Relaxed structures: Ca3Zn2As4

In Ca3Zn2As4, one Zn atom in 8 was replaced by Mg, Ga or In. All runs used one cell of 36 atoms, in which the atoms and the lattice relaxed.

Mg substituting for Zn in Ca3Zn2As4 (C2/m), 1 in 8, relaxed in r2SCAN:
36
Lattice="-2.6249 -4.1846 6.2415 -2.6249 4.1846 6.2415 -12.822 -4.1846 -6.2201" pbc="T T T"
Ca -12.154 -4.185 -2.657
As -14.553 -6.279 -1.937
As -14.553 -2.091 -1.937
As -10.401 -2.152 -1.308
Zn -12.692 -6.288 -0.16
Zn -12.692 -2.081 -0.16
Ca -7.704 -2.127 0.026
Mg -10.447 0 0.134
Zn -10.466 -4.185 0.183
As -12.783 -4.185 1.281
As -5.049 -2.096 1.294
As -12.798 0 1.301
As -8.632 -4.185 1.984
As -8.555 0 1.993
Ca -11.039 -6.255 2.707
Ca -11.039 -2.114 2.707
Ca -3.298 0 2.654
Ca -14.798 -4.185 3.556
Ca -7.044 -2.092 3.607
Ca -7.044 2.092 3.607
As -9.467 -4.185 4.333
As -9.452 0 4.304
As -13.026 -2.032 4.933
As -5.3 -4.185 4.98
As -5.292 0 4.968
Zn -7.619 -4.185 6.098
Zn -7.611 0 6.083
Ca -2.627 -4.185 6.238
Ca -2.622 0 6.227
Ca -10.329 -2.058 6.268
Zn -5.363 -2.086 6.417
Zn -5.363 2.086 6.417
As -7.674 -2.089 7.535
As -3.526 -2.09 8.188
As -3.526 2.09 8.188
Ca -5.933 0 8.905

Mg substituting for Zn in Ca3Zn2As4 (C2/m), 1 in 8, relaxed in PBEsol:
36
Lattice="-2.5692 -4.1446 6.1723 -2.5692 4.1446 6.1723 -12.6786 -4.1446 -6.2051" pbc="T T T"
Ca -12.043 -4.145 -2.639
As -14.405 -6.219 -1.96
As -14.405 -2.07 -1.96
As -10.264 -2.143 -1.363
Zn -12.548 -6.232 -0.197
Zn -12.548 -2.058 -0.197
Ca -7.607 -2.109 -0.002
Zn -10.316 -4.145 0.144
Mg -10.284 0 0.082
As -12.625 -4.145 1.244
As -4.991 -2.076 1.285
As -12.64 0 1.272
As -8.487 -4.145 1.931
As -8.39 0 1.941
Ca -10.864 -6.194 2.606
Ca -10.864 -2.095 2.606
Ca -3.221 0 2.581
Ca -14.617 -4.145 3.507
Ca -6.963 -2.075 3.586
Ca -6.963 2.075 3.586
As -9.345 0 4.232
As -9.361 -4.145 4.271
As -12.833 -2.001 4.809
As -5.204 -4.145 4.893
As -5.197 0 4.877
Zn -7.518 -4.145 6.021
Zn -7.508 0 6.002
Ca -2.57 -4.145 6.17
Ca -10.176 -2.035 6.171
Ca -2.567 0 6.158
Zn -5.251 -2.065 6.33
Zn -5.251 2.065 6.33
As -7.56 -2.068 7.458
As -3.42 -2.069 8.087
As -3.42 2.069 8.087
Ca -5.801 0 8.764

Ga substituting for Zn in Ca3Zn2As4 (C2/m), 1 in 8, relaxed in r2SCAN:
36
Lattice="-2.6176 -4.1783 6.2273 -2.6176 4.1783 6.2273 -12.7735 -4.1783 -6.2005" pbc="T T T"
Ca -12.18 -4.178 -2.613
As -14.535 -6.265 -1.911
As -14.535 -2.092 -1.911
As -10.367 -2.076 -1.253
Zn -12.735 -6.234 -0.139
Zn -12.735 -2.123 -0.139
Ca -7.655 -2.119 0.009
Zn -10.398 -4.178 0.231
Ga -10.384 0 0.173
As -12.726 -4.178 1.313
As -5.017 -2.093 1.289
As -12.664 0 1.29
As -8.537 0 1.892
As -8.555 -4.178 1.951
Ca -3.283 0 2.645
Ca -10.944 -6.234 2.69
Ca -10.944 -2.123 2.69
Ca -14.795 -4.178 3.586
Ca -7.035 -2.102 3.599
Ca -7.035 2.102 3.599
As -9.458 -4.178 4.331
As -9.45 0 4.284
As -5.289 -4.178 4.95
As -12.985 -2.103 4.974
As -5.294 0 4.95
Zn -7.61 -4.178 6.085
Zn -7.606 0 6.069
Ca -2.63 -4.178 6.213
Ca -10.273 -2.059 6.236
Ca -2.638 0 6.22
Zn -5.315 -2.093 6.389
Zn -5.315 2.093 6.389
As -7.634 -2.085 7.516
As -3.466 -2.097 8.153
As -3.466 2.097 8.153
Ca -5.897 0 8.87

Ga substituting for Zn in Ca3Zn2As4 (C2/m), 1 in 8, relaxed in PBEsol:
36
Lattice="-2.5654 -4.1467 6.1466 -2.5654 4.1467 6.1466 -12.6325 -4.1467 -6.1679" pbc="T T T"
Ca -12.053 -4.147 -2.581
As -14.394 -6.218 -1.93
As -14.394 -2.076 -1.93
As -10.233 -2.067 -1.3
Zn -12.595 -6.192 -0.167
Zn -12.595 -2.102 -0.167
Ca -7.563 -2.104 -0.015
Ga -10.229 0 0.13
Zn -10.249 -4.147 0.183
As -12.571 -4.147 1.281
As -4.959 -2.077 1.28
As -12.516 0 1.261
As -8.38 0 1.849
As -8.41 -4.147 1.899
Ca -10.777 -6.188 2.586
Ca -10.777 -2.105 2.586
Ca -3.211 0 2.566
Ca -14.615 -4.147 3.536
Ca -6.959 -2.087 3.572
Ca -6.959 2.087 3.572
As -9.35 0 4.206
As -9.36 -4.147 4.255
As -12.799 -2.079 4.847
As -5.198 -4.147 4.854
As -5.203 0 4.854
Zn -7.516 -4.147 5.998
Zn -7.513 0 5.98
Ca -2.577 -4.147 6.134
Ca -10.128 -2.042 6.131
Ca -2.583 0 6.141
Zn -5.208 -2.076 6.291
Zn -5.208 2.076 6.291
As -7.524 -2.069 7.426
As -3.365 -2.081 8.046
As -3.365 2.081 8.046
Ca -5.772 0 8.71

In substituting for Zn in Ca3Zn2As4 (C2/m), 1 in 8, relaxed in r2SCAN:
36
Lattice="-2.6249 -4.1999 6.2463 -2.6249 4.1999 6.2463 -12.8144 -4.1999 -6.2217" pbc="T T T"
Ca -12.274 -4.2 -2.634
As -14.587 -6.302 -1.921
As -14.587 -2.098 -1.921
As -10.41 -2.195 -1.334
Zn -12.777 -6.275 -0.141
Zn -12.777 -2.124 -0.141
Ca -7.662 -2.167 0.015
In -10.342 0 0.128
Zn -10.443 -4.2 0.23
As -12.77 -4.2 1.305
As -5.026 -2.112 1.293
As -12.765 0 1.318
As -8.612 -4.2 1.972
As -8.405 0 1.958
Ca -3.298 0 2.647
Ca -10.987 -6.257 2.717
Ca -10.987 -2.143 2.717
Ca -14.853 -4.2 3.563
Ca -7.038 -2.135 3.622
Ca -7.038 2.135 3.622
As -9.456 0 4.284
As -9.505 -4.2 4.377
As -13.035 -2.005 4.913
As -5.315 -4.2 4.992
As -5.307 0 4.959
Zn -7.647 -4.2 6.123
Zn -7.617 0 6.078
Ca -2.649 -4.2 6.233
Ca -2.651 0 6.231
Ca -10.287 -2.033 6.261
Zn -5.335 -2.089 6.415
Zn -5.335 2.089 6.415
As -7.651 -2.088 7.539
As -3.491 -2.1 8.176
As -3.491 2.1 8.176
Ca -5.932 0 8.912

In substituting for Zn in Ca3Zn2As4 (C2/m), 1 in 8, relaxed in PBEsol:
36
Lattice="-2.5718 -4.1687 6.1613 -2.5718 4.1687 6.1613 -12.671 -4.1687 -6.1855" pbc="T T T"
Ca -12.157 -4.169 -2.592
As -10.275 -2.187 -1.382
Zn -12.633 -6.238 -0.167
Zn -12.633 -2.099 -0.167
Ca -7.57 -2.155 -0.014
In -10.185 0 0.083
Zn -10.293 -4.169 0.183
As -12.612 -4.169 1.271
As -4.969 -2.097 1.282
As -12.608 0 1.296
As -8.466 -4.169 1.92
As -8.239 0 1.903
Ca -10.813 -6.21 2.608
Ca -10.813 -2.127 2.608
Ca -3.225 0 2.564
Ca -14.666 -4.169 3.513
Ca -6.963 -2.123 3.595
Ca -6.963 2.123 3.595
As -1.774 -2.088 4.248
As -9.351 0 4.192
As -1.774 2.088 4.248
As -9.403 -4.169 4.299
As -12.847 -1.982 4.779
As -5.223 -4.169 4.897
As -5.216 0 4.856
Zn -7.553 -4.169 6.034
Zn -7.522 0 5.983
Ca -10.142 -2.013 6.148
Ca -2.597 0 6.148
Ca -2.593 -4.169 6.154
Zn -5.226 -2.071 6.312
Zn -5.226 2.071 6.312
As -7.541 -2.072 7.443
As -3.389 -2.083 8.063
As -3.389 2.083 8.063
Ca -5.807 0 8.747
